Crystal record: Hf3ZrMo6Cr2 (R3m)

This crystal was derived from Hf2Mo3Cr (R-3m) by replacing 25% of the Hf by Zr in an ordered pattern.

The geometry is from r2SCAN (500 eV cutoff) under symmetry constraints. Values from PBEsol and the machine-learned potential MACE-MPA-0 follow a separate relaxation.

Computing times, on virtual CPUs of a shared AMD EPYC server
Method | k-points | One run
r2SCAN | 6×6×6 | 1.9 min on 1 CPU
PBEsol | 6×6×6 | 74 s on 1 CPU
MACE-MPA-0 | n/a | under 1 s on 1 CPU
One run is the wall time to compute the 12-atom cell from scratch, at fixed geometry with those k-points, plus any analysis of its bands, orbitals and charges, which differs between methods.

The properties listed below are for a state with no moment on Cr. The density of states is a broadened average over interpolated bands, and can be 20% or more from the value at the Fermi level itself.

data_Hf3ZrMo6Cr2
_symmetry_space_group_name_H-M 'R3m'
_symmetry_Int_Tables_number 160
_cell_length_a 5.305
_cell_length_b 5.305
_cell_length_c 25.383
_cell_angle_alpha 90
_cell_angle_beta 90
_cell_angle_gamma 120
loop_
_atom_site_label
_atom_site_fract_x
_atom_site_fract_y
_atom_site_fract_z
Cr1 0 0 0.9999
Cr2 0 0 0.5001
Mo1 0.1668 0.3336 0.083
Mo2 0.0002 0.5001 0.2503
Zr1 0 0 0.187
Hf1 0 0 0.6872
Hf2 0 0 0.3131
Hf3 0 0 0.8127

Property | Method and value
Formation energy (eV/atom) | r2SCAN gives −0.077, PBEsol gives −0.123, MACE-MPA-0 gives −0.134
Volume per atom (Å³) | r2SCAN gives 17.18, PBEsol gives 16.81, MACE-MPA-0 gives 17.30
Bulk modulus (GPa) | PBEsol gives 207, MACE-MPA-0 gives 180
Density of states within 0.4 eV of E_F (states/eV per atom) | r2SCAN gives 0.59, PBEsol gives 0.65
Shear modulus (GPa) | PBEsol gives 68, MACE-MPA-0 gives 66
Debye temperature from elasticity (K) | PBEsol gives 328, MACE-MPA-0 gives 324

It has no band gap in r2SCAN, and the states at the Fermi level are mainly Mo d and Cr d.

At 0 K, r2SCAN finds no imaginary vibration at the zone centre.